Hexagonal Zr2Ni12GaSn11 from first principles

The starting structure is that of Zr2Mn12GaSn11 (Amm2), with Mn replaced by Ni.

VASP relaxed the atoms and the lattice in PBE, with PBE PAW potentials (Ni_pv, Ga_d, Zr_sv, Sn_d), a 520 eV cutoff, Gaussian smearing of 0.1 eV and 2×6×6 k-points along the computed cell's own vectors. The spins are collinear and spin–orbit coupling is left out, so no moment has an orbital part. An atom's moment is the part within a sphere round it, so the atoms' moments needn't add up to the cell's. In a test, a search of spin orders like the one below ended with antiparallel spins for three in four known antiferromagnets, and with parallel ones for seven in eight ferromagnets.

Computing times, on virtual CPUs of a shared Intel Xeon server
Method | k-points | Work | Runs | Total CPU time
PBE (VASP) | 2×6×6 | 1 cell of 26 atoms, relaxed | 4 | 11 h
A total includes any relaxation, mostly from another method's geometry, and further runs for band edges, spin states, other properties or references, whose cells and meshes can differ.

The PBE formation energy is against the pure elements, each relaxed by the same method, and has no fitted corrections. In a test on known compounds, such values lay typically 0.05 eV per atom from measured enthalpies, and over 0.18 in one case of ten. It doesn't show whether the crystal is stable against other compounds.

The crystal is hexagonal, P-6m2 (No. 187), with a = 5.360 Å, c = 17.078 Å. These and the sites are of the conventional cell, and the computed one has 26 atoms.

Element | Site | Position | Spin moment in PBE (μB)
Ni | 6n | 0.1701, 0.3402, 0.1193 | 0.01
Ni | 6n | 0.1665, 0.3329, 0.3751 | 0.04
Ga | 1c | 1/3, 2/3, 0 | 0.00
Zr | 1e | 2/3, 1/3, 0 | 0.02
Zr | 1f | 2/3, 1/3, 1/2 | 0.16
Sn | 2i | 2/3, 1/3, 0.1647 | 0.00
Sn | 2i | 2/3, 1/3, 0.3335 | 0.00
Sn | 2h | 1/3, 2/3, 0.2481 | 0.00
Sn | 2g | 0, 0, 0.2468 | 0.00
Sn | 1d | 1/3, 2/3, 1/2 | 0.01
Sn | 1a | 0, 0, 0 | 0.00
Sn | 1b | 0, 0, 1/2 | 0.01

Property | Method and value
Net spin moment of the 26-atom cell | PBE gives 0.62 μB
Formation energy | PBE gives −0.262 eV/atom
Volume | PBE gives 16.34 Å³ per atom

In PBE the state given has parallel spins, and no gap or one of under 0.1 eV. Its spins started with sizes of 1.5 μB on Ni. The crystal was first relaxed from a start with parallel spins, and two other patterns of signs were then tried at that geometry. The first state is the one given. The nearest other had no atom with a moment of 0.1 μB or more, with a net moment of 0.00 μB for this cell, and lay within 1 meV per atom of Ni of it, above or below. So small a difference leaves the true order open. The relaxation kept the symmetry of the atoms and their starting spins. Any distortions of under 0.02 Å were then averaged out. The crystal started in the space group Amm2 and ended in P-6m2.